Relaxed structures: In4TeSeS2

In strained In4TeSeS2, one Se atom in 4 was replaced by P or As. All runs used one cell of 32 atoms, in which the atoms and the lattice normal to the strained plane relaxed.

In4TeSeS2 (P3m1), under -1.5% of biaxial strain in the (0001) plane (on the ordered crystal's own axes), relaxed in PBE+D3(BJ):
{"group": "P3m1", "cell": {"a": 3.976, "c": 16.73}, "sites": [["In", "1b", "1/3", "2/3", 0.4053], ["In", "1b", "1/3", "2/3", 0.5715], ["In", "1c", "2/3", "1/3", 0.086], ["In", "1c", "2/3", "1/3", 0.919], ["S", "1a", 0, 0, 0.8509], ["S", "1c", "2/3", "1/3", 0.3374], ["Se", "1a", 0, 0, 0.1642], ["Te", "1c", "2/3", "1/3", 0.6657]]}

P substituting for Se in In4TeSeS2 (P3m1), under -1.5% of biaxial strain in the (0001) plane (on the ordered crystal's own axes), 1 in 4, spin-polarized, relaxed in PBE+D3(BJ):
{"group": "P3m1", "cell": {"a": 7.953, "c": 16.451}, "sites": [["In", "1b", "1/3", "2/3", 0.0818], ["In", "1b", "1/3", "2/3", 0.912], ["In", "1c", "2/3", "1/3", 0.4287], ["In", "1c", "2/3", "1/3", 0.598], ["In", "3d", 0.1666, 0.3333, 0.5979], ["In", "3d", 0.1667, 0.3333, 0.4287], ["In", "3d", 0.3144, 0.1572, 0.9089], ["In", "3d", 0.3334, 0.1667, 0.0792], ["P", "1a", 0, 0, 0.8324], ["S", "1a", 0, 0, 0.1507], ["S", "1b", "1/3", "2/3", 0.6657], ["S", "3d", 0.3328, 0.1664, 0.6658], ["S", "3d", 0.5003, 0.0007, 0.1509], ["Se", "3d", 0.501, 0.0021, 0.8365], ["Te", "1b", "1/3", "2/3", 0.3316], ["Te", "3d", 0.3332, 0.1666, 0.3317]]}

As substituting for Se in In4TeSeS2 (P3m1), under -1.5% of biaxial strain in the (0001) plane (on the ordered crystal's own axes), 1 in 4, spin-polarized, relaxed in PBE+D3(BJ):
{"group": "P3m1", "cell": {"a": 7.953, "c": 16.489}, "sites": [["As", "1a", 0, 0, 0.8262], ["In", "1b", "1/3", "2/3", 0.0818], ["In", "1b", "1/3", "2/3", 0.9123], ["In", "1c", "2/3", "1/3", 0.4282], ["In", "1c", "2/3", "1/3", 0.5971], ["In", "3d", 0.1667, 0.3335, 0.4284], ["In", "3d", 0.1669, 0.3337, 0.5972], ["In", "3d", 0.3168, 0.1584, 0.9104], ["In", "3d", 0.3338, 0.1669, 0.0803], ["S", "1a", 0, 0, 0.1512], ["S", "1b", "1/3", "2/3", 0.6653], ["S", "3d", 0.333, 0.1665, 0.665], ["S", "3d", 0.5, 0.0001, 0.1515], ["Se", "3d", 0.5012, 0.0024, 0.8375], ["Te", "1b", "1/3", "2/3", 0.3317], ["Te", "3d", 0.3331, 0.1665, 0.3317]]}
